Magnetic moments of SrLa3VO8 (Cmcm)

The starting structure is that of La3PbVO8 (Cmcm), with Pb replaced by Sr.

VASP relaxed the atoms and the lattice in PBE+U, with PBE PAW potentials (O, V_pv, Sr_sv, La), a 520 eV cutoff, Gaussian smearing of 0.05 eV, U = 3.25 eV on V d and 4×4×3 k-points along the computed cell's own vectors. r2SCAN was run once at that geometry, with no U, from the same starting spins. The spins are collinear and spin–orbit coupling is left out, so no moment has an orbital part. An atom's moment is the part within a sphere round it, so the atoms' moments needn't add up to the cell's.

Computing times, on virtual CPUs of a shared server
Method | k-points | Work | Runs | Total CPU time
PBE+U (VASP) | 4×4×3 | 1 cell of 26 atoms, relaxed | 3 | 4 h
r2SCAN (VASP) | 4×4×3 | 1 cell of 26 atoms, fixed geometry | 1 | 2.7 h
A total includes any relaxation, mostly from another method's geometry, and further runs for band edges, spin states, other properties or references, whose cells and meshes can differ.

The PBE+U formation energy is against the pure elements, each relaxed by the same method but with no U on V. It includes the fitted corrections of Wang et al. (2021) that the Materials Project uses: −0.687 eV for each O and −1.700 eV for each V. In a test on known compounds, such values lay typically 0.05 eV per atom from measured enthalpies, and over 0.18 in one case of ten. It doesn't show whether the crystal is stable against other compounds.

Property | Method and value
Net spin moment of the 26-atom cell | PBE+U gives 0.00 μB, r2SCAN gives 0.00 μB
Formation energy | PBE+U gives −3.505 eV/atom
Volume | PBE+U gives 16.57 Å³ per atom

In PBE+U the state given has no atom with a moment of 0.1 μB or more, and a gap at the computed k-points. Its spins started with sizes of 3 μB on V. The crystal was first relaxed from a start with parallel spins, and one other pattern of signs was then tried at that geometry. That ended with much the same moments as the first. An order that wasn't tried may lie lower. The relaxation kept the symmetry of the atoms and their starting spins. Any distortions of under 0.02 Å were then averaged out.

The crystal is orthorhombic (Cmcm). Its 26-atom cell in POSCAR format:
SrLa3VO8
1.0
2.9817 -9.3067 0
2.9817 9.3067 0
0 0 7.7641
O V Sr La
16 2 2 6
Direct
0.7506 0.2494 0.9308
0.2494 0.7506 0.4308
0.2494 0.7506 0.0692
0.7506 0.2494 0.5692
0.2435 0.2435 0
0.7565 0.7565 0.5
0.7565 0.7565 0
0.2435 0.2435 0.5
0.8669 0.6347 0.25
0.1331 0.3653 0.75
0.6347 0.8669 0.75
0.3653 0.1331 0.25
0.3964 0.1084 0.75
0.6036 0.8916 0.25
0.1084 0.3964 0.25
0.8916 0.6036 0.75
0.6962 0.3038 0.75
0.3038 0.6962 0.25
0.7169 0.2831 0.25
0.2831 0.7169 0.75
0.5158 0.4842 0.25
0.4842 0.5158 0.75
0.1011 0.8989 0.0156
0.8989 0.1011 0.5156
0.8989 0.1011 0.9844
0.1011 0.8989 0.4844

Spin moments in μB, in the same order of atoms:
PBE+U: 0.00 0.00 0.00 0.00 0.00 0.00 0.00 0.00 0.00 0.00 0.00 0.00 0.00 0.00 0.00 0.00 0.00 0.00 0.00 0.00 0.00 0.00 0.00 0.00 0.00 0.00
r2SCAN: 0.00 0.00 0.00 0.00 0.00 0.00 0.00 0.00 0.00 0.00 0.00 0.00 0.00 0.00 0.00 0.00 0.00 0.00 0.00 0.00 0.00 0.00 0.00 0.00 0.00 0.00